Relaxed structures: Cd4S3Se

In Cd4S3Se, one Cd atom in 16 (site 1 of 3) was replaced by Al, Ga or Pb. All runs used one cell of 32 atoms, in which the atoms and the lattice relaxed.

Cd4S3Se (Pmn21), relaxed in r2SCAN:
{"group": "Pmn2_1", "cell": {"a": 8.413, "b": 7.286, "c": 6.843}, "sites": [["Cd", "2a", 0, 0.1632, 0.0004], ["Cd", "2a", 0, 0.8218, 0.4843], ["Cd", "4b", 0.2438, 0.6624, 0.9834], ["S", "2a", 0, 0.8296, 0.1116], ["S", "4b", 0.2491, 0.3342, 0.1108], ["Se", "2a", 0, 0.165, 0.6119]]}

Al substituting for Cd (site 1 of 3) in Cd4S3Se (Pmn21), 1 in 16, relaxed in r2SCAN:
32
Lattice="0 7.2505 6.8675 0 -7.2518 6.8689 8.387 -0.0007 6.8682" pbc="T T T"
Se 0 -1.204 2.609
Cd 0 1.237 3.586
S 0 -6.035 6.035
Se 4.233 1.234 6.1
S 1.893 -2.288 6.19
S 0 0.994 6.192
Cd 0 6.043 6.822
Al 0 -1.193 6.891
Cd 1.985 -4.785 7.005
Cd 4.212 -1.265 6.99
Cd 2.055 2.416 7.005
Se 0 -1.198 9.326
S 4.211 -1.243 9.545
S 4.176 6.008 9.544
S 2.072 -4.847 9.551
S 2.112 2.445 9.552
S 6.315 2.404 9.55
Cd 4.187 -6.063 10.308
Cd 4.2 1.188 10.308
Cd 2.153 -2.455 10.382
Cd 0 1.301 10.359
Cd 2.112 4.827 10.45
Cd 6.234 4.796 10.381
Cd 6.275 -2.424 10.451
S 2.1 -2.462 12.931
S 6.287 4.789 12.93
Se 4.154 1.233 12.968
S 6.494 -2.289 13.058
Cd 6.402 -4.786 13.873
Cd 4.175 -1.266 13.858
Cd 6.332 2.415 13.874
S 6.275 2.444 16.42

Al substituting for Cd (site 1 of 3) in Cd4S3Se (Pmn21), 1 in 16, relaxed in PBEsol:
32
Lattice="0 7.1864 6.8093 0 -7.1876 6.8106 8.3105 -0.0006 6.8099" pbc="T T T"
Se 0 -1.192 2.588
Cd 0 1.23 3.555
S 0 -5.982 5.985
Se 4.194 1.221 6.046
S 1.898 -2.279 6.129
S 0 1.009 6.131
Al 0 -1.182 6.828
Cd 0 5.99 6.765
Cd 1.967 -4.743 6.946
Cd 4.175 -1.255 6.933
Cd 2.037 2.398 6.947
Se 0 -1.189 9.264
S 2.055 -4.804 9.469
S 4.172 -1.231 9.463
S 2.094 2.422 9.47
S 6.255 2.383 9.468
S 4.138 5.956 9.462
Cd 4.149 -6.01 10.22
Cd 4.161 1.177 10.219
Cd 2.136 -2.435 10.297
Cd 0 1.291 10.274
Cd 6.175 4.752 10.297
Cd 6.215 -2.404 10.361
Cd 2.095 4.783 10.36
S 2.08 -2.439 12.823
S 6.23 4.748 12.822
S 6.413 -2.279 12.939
Se 4.116 1.22 12.856
Cd 4.136 -1.255 13.743
Cd 6.343 -4.744 13.756
Cd 6.274 2.397 13.757
S 6.217 2.421 16.28

Ga substituting for Cd (site 1 of 3) in Cd4S3Se (Pmn21), 1 in 16, relaxed in r2SCAN:
32
Lattice="0 7.2577 6.8645 0 -7.2564 6.8631 8.3977 0.0006 6.8638" pbc="T T T"
Se 0 -1.201 2.617
Cd 0 1.253 3.573
S 0 -6.029 6.05
Se 4.226 1.228 6.096
S 1.934 -2.313 6.167
S 0 1.038 6.168
Cd 0 6.056 6.825
Ga 0 -1.194 6.892
Cd 2.007 -4.788 6.992
Cd 4.211 -1.274 6.979
Cd 2.049 2.425 6.996
Se 0 -1.2 9.362
S 2.084 -4.847 9.539
S 4.211 -1.241 9.535
S 2.111 2.442 9.544
S 6.313 2.41 9.54
S 4.187 6.016 9.536
Cd 4.196 -6.067 10.299
Cd 4.202 1.19 10.3
Cd 2.156 -2.457 10.386
Cd 6.274 -2.428 10.434
Cd 0 1.301 10.37
Cd 2.123 4.83 10.435
Cd 6.242 4.8 10.386
S 2.099 -2.453 12.933
S 6.299 4.805 12.934
S 6.464 -2.312 13.031
Se 4.172 1.229 12.96
Cd 4.187 -1.273 13.843
Cd 6.391 -4.788 13.855
Cd 6.349 2.425 13.86
S 6.287 2.443 16.408

Ga substituting for Cd (site 1 of 3) in Cd4S3Se (Pmn21), 1 in 16, relaxed in PBEsol:
32
Lattice="0 7.1932 6.8059 0 -7.1921 6.8047 8.3201 0.0005 6.8053" pbc="T T T"
Se 0 -1.19 2.594
Cd 0 1.244 3.543
S 0 -5.977 5.998
Se 4.187 1.216 6.042
S 1.932 -2.301 6.109
S 0 1.048 6.11
Ga 0 -1.183 6.831
Cd 0 6.002 6.764
Cd 1.987 -4.746 6.933
Cd 4.174 -1.263 6.922
Cd 2.031 2.406 6.938
Se 0 -1.19 9.298
S 2.066 -4.804 9.457
S 4.173 -1.229 9.454
S 2.092 2.421 9.463
S 6.254 2.388 9.458
S 4.148 5.963 9.454
Cd 4.157 -6.015 10.211
Cd 4.163 1.178 10.211
Cd 2.14 -2.437 10.299
Cd 6.215 -2.407 10.346
Cd 0 1.293 10.282
Cd 2.105 4.786 10.347
Cd 6.181 4.755 10.299
S 2.08 -2.431 12.823
Se 4.133 1.217 12.848
S 6.24 4.762 12.824
S 6.388 -2.301 12.915
Cd 6.333 -4.746 13.738
Cd 4.146 -1.262 13.727
Cd 6.289 2.406 13.743
S 6.228 2.421 16.268

Pb substituting for Cd (site 1 of 3) in Cd4S3Se (Pmn21), 1 in 16, relaxed in r2SCAN:
32
Lattice="0 7.3776 6.8272 0 -7.3889 6.8392 8.4844 -0.0056 6.8332" pbc="T T T"
Se 0 -1.206 2.751
Cd 0 1.382 3.482
S 2.328 -2.656 6.028
S 0 1.578 6.006
S 0 -6.143 6.11
Se 4.176 1.169 6.077
Pb 0 -1.192 6.65
Cd 2.121 -5.003 6.946
Cd 2.107 2.583 6.949
Cd 0 6.186 6.887
Cd 4.258 -1.323 6.958
S 2.156 -4.911 9.496
S 4.226 -1.254 9.503
S 2.124 2.44 9.498
S 6.328 2.472 9.49
S 4.259 6.129 9.497
Se 0 -1.235 9.551
Cd 4.246 -6.188 10.257
Cd 6.27 -2.529 10.326
Cd 4.239 1.196 10.251
Cd 2.214 4.854 10.32
Cd 2.182 -2.509 10.384
Cd 0 1.301 10.371
Cd 6.303 4.874 10.378
S 6.157 -2.662 12.861
S 2.099 -2.411 12.937
Se 4.308 1.163 12.91
S 6.385 4.972 12.931
Cd 6.363 -5.008 13.779
Cd 4.226 -1.328 13.791
Cd 6.377 2.577 13.782
S 6.36 2.434 16.331

Pb substituting for Cd (site 1 of 3) in Cd4S3Se (Pmn21), 1 in 16, relaxed in PBEsol:
32
Lattice="0 7.3051 6.7731 0 -7.315 6.7836 8.4063 -0.0049 6.7784" pbc="T T T"
Se 0 -1.196 2.723
Cd 0 1.366 3.457
S 2.311 -2.629 5.975
Se 4.142 1.162 6.027
S 0 1.556 5.959
S 0 -6.082 6.058
Pb 0 -1.184 6.595
Cd 0 6.123 6.828
Cd 2.096 -4.95 6.894
Cd 4.221 -1.307 6.904
Cd 2.088 2.555 6.896
S 2.134 -4.863 9.42
S 4.186 -1.239 9.425
S 2.105 2.416 9.421
S 6.272 2.447 9.415
S 4.22 6.071 9.42
Se 0 -1.221 9.477
Cd 4.206 -6.123 10.174
Cd 6.212 -2.502 10.243
Cd 4.2 1.187 10.169
Cd 2.195 4.808 10.238
Cd 2.163 -2.483 10.302
Cd 0 1.291 10.29
Cd 6.243 4.827 10.297
S 6.095 -2.634 12.753
S 2.08 -2.389 12.831
Se 4.264 1.157 12.805
S 6.326 4.921 12.825
Cd 6.31 -4.955 13.673
Cd 4.185 -1.312 13.683
Cd 6.318 2.55 13.674
S 6.302 2.411 16.2
